Relaxed structures: Y3Au3Sb4

Biaxial strain was applied to Y3Au3Sb4 in the (001) plane. Positive strain is tensile. The atoms and the rest of the lattice relaxed, so that the only stress is the imposed one.

Y3Au3Sb4 (I-43d), -2.4% biaxial strain in the (001) plane, relaxed in r2SCAN (VASP):
{"group": "I-42d", "cell": {"a": 9.668, "c": 10.118}, "sites": [["Au", "4a", 0, 0, 0], ["Au", "8d", 0.1244, 0.25, 0.625], ["Sb", "16e", 0.0872, 0.6616, 0.462], ["Y", "4b", 0, 0, 0.5], ["Y", "8d", 0.1282, 0.75, 0.125]]}

Y3Au3Sb4 (I-43d), -2.4% biaxial strain in the (001) plane, relaxed in PBEsol (VASP):
{"group": "I-42d", "cell": {"a": 9.562, "c": 10.009}, "sites": [["Au", "4a", 0, 0, 0], ["Au", "8d", 0.1248, 0.25, 0.625], ["Sb", "16e", 0.0892, 0.6591, 0.4642], ["Y", "4b", 0, 0, 0.5], ["Y", "8d", 0.1283, 0.75, 0.125]]}

Y3Au3Sb4 (I-43d), -1.2% biaxial strain in the (001) plane, relaxed in r2SCAN (VASP):
{"group": "I-42d", "cell": {"a": 9.787, "c": 10.007}, "sites": [["Au", "4a", 0, 0, 0], ["Au", "8d", 0.1247, 0.25, 0.625], ["Sb", "16e", 0.0869, 0.6626, 0.4617], ["Y", "4b", 0, 0, 0.5], ["Y", "8d", 0.1265, 0.75, 0.125]]}

Y3Au3Sb4 (I-43d), -1.2% biaxial strain in the (001) plane, relaxed in PBEsol (VASP):
{"group": "I-42d", "cell": {"a": 9.679, "c": 9.898}, "sites": [["Au", "4a", 0, 0, 0], ["Au", "8d", 0.1249, 0.25, 0.625], ["Sb", "16e", 0.089, 0.6602, 0.464], ["Y", "4b", 0, 0, 0.5], ["Y", "8d", 0.1266, 0.75, 0.125]]}

Y3Au3Sb4 (I-43d), +1.2% biaxial strain in the (001) plane, relaxed in r2SCAN (VASP):
{"group": "I-42d", "cell": {"a": 10.025, "c": 9.811}, "sites": [["Au", "4a", 0, 0, 0], ["Au", "8d", 0.1253, 0.25, 0.625], ["Sb", "16e", 0.0859, 0.6644, 0.4612], ["Y", "4b", 0, 0, 0.5], ["Y", "8d", 0.1234, 0.75, 0.125]]}

Y3Au3Sb4 (I-43d), +1.2% biaxial strain in the (001) plane, relaxed in PBEsol (VASP):
{"group": "I-42d", "cell": {"a": 9.915, "c": 9.702}, "sites": [["Au", "4a", 0, 0, 0], ["Au", "8d", 0.125, 0.25, 0.625], ["Sb", "16e", 0.0885, 0.6623, 0.4634], ["Y", "4b", 0, 0, 0.5], ["Y", "8d", 0.1234, 0.75, 0.125]]}

Y3Au3Sb4 (I-43d), +2.4% biaxial strain in the (001) plane, relaxed in r2SCAN (VASP):
{"group": "I-42d", "cell": {"a": 10.144, "c": 9.722}, "sites": [["Au", "4a", 0, 0, 0], ["Au", "8d", 0.1257, 0.25, 0.625], ["Sb", "16e", 0.0853, 0.6652, 0.4609], ["Y", "4b", 0, 0, 0.5], ["Y", "8d", 0.1219, 0.75, 0.125]]}

Y3Au3Sb4 (I-43d), +2.4% biaxial strain in the (001) plane, relaxed in PBEsol (VASP):
{"group": "I-42d", "cell": {"a": 10.032, "c": 9.613}, "sites": [["Au", "4a", 0, 0, 0], ["Au", "8d", 0.1252, 0.25, 0.625], ["Sb", "16e", 0.0881, 0.6631, 0.4631], ["Y", "4b", 0, 0, 0.5], ["Y", "8d", 0.1219, 0.75, 0.125]]}

Y3Au3Sb4 (I-43d), +2.4% biaxial strain in the (001) plane, other dimensions held, relaxed in r2SCAN (VASP):
{"group": "I-42d", "cell": {"a": 10.144, "c": 9.906}, "sites": [["Au", "4a", 0, 0, 0], ["Au", "8d", 0.1255, 0.25, 0.625], ["Sb", "16e", 0.0844, 0.6657, 0.4599], ["Y", "4b", 0, 0, 0.5], ["Y", "8d", 0.1233, 0.75, 0.125]]}

Y3Au3Sb4 (I-43d), +2.4% biaxial strain in the (001) plane, other dimensions held, relaxed in PBEsol (VASP):
{"group": "I-42d", "cell": {"a": 10.032, "c": 9.797}, "sites": [["Au", "4a", 0, 0, 0], ["Au", "8d", 0.1252, 0.25, 0.625], ["Sb", "16e", 0.087, 0.6635, 0.4622], ["Y", "4b", 0, 0, 0.5], ["Y", "8d", 0.1233, 0.75, 0.125]]}
